Computed properties of SnGe2Sb2Te6 (R3m)

The starting structure is that of Ge3Sb2Te6 (R3m), with 1/3 of the Ge replaced by Sn in one ordered arrangement.

Method
The geometry is from rev-vdW-DF2 (VASP, 500 eV cutoff) under symmetry constraints.

Computing times, on virtual CPUs of a shared server
Method | k-points | One run
rev-vdW-DF2 (VASP) | 8×8×8 | 5 min on 16 CPUs
r2SCAN (VASP) | 8×8×8 | 21 min on 6 CPUs
One run is the wall time to compute the 11-atom cell from scratch, at fixed geometry with those k-points, plus any analysis of its bands, orbitals and charges, which differs between methods.

The density of states is a broadened average over interpolated bands, and can be 20% or more from the value at the Fermi level itself.

Properties
Property | rev-vdW-DF2
Formation energy (eV/atom) | −0.128
Volume per atom (Å³) | 30.88
Density of states within 0.4 eV of E_F (states/eV per atom) | 0.21

It has no band gap in rev-vdW-DF2, and the states at the Fermi level are mainly Te p and Sb p.

Structure
{"space_group": "R3m (No. 160, hexagonal axes)", "abc_angstrom": [4.289, 4.289, 63.972], "angles": [90, 90, 120], "sites": [["Ge", "3a", 0, 0, 0.542], ["Ge", "3a", 0, 0, 0.2647], ["Sn", "3a", 0, 0, 0.3556], ["Sb", "3a", 0, 0, 0.0864], ["Sb", "3a", 0, 0, 0.8153], ["Te", "3a", 0, 0, 0.451], ["Te", "3a", 0, 0, 0.7259], ["Te", "3a", 0, 0, 0.8975], ["Te", "3a", 0, 0, 0.9969], ["Te", "3a", 0, 0, 0.1759], ["Te", "3a", 0, 0, 0.6199]]}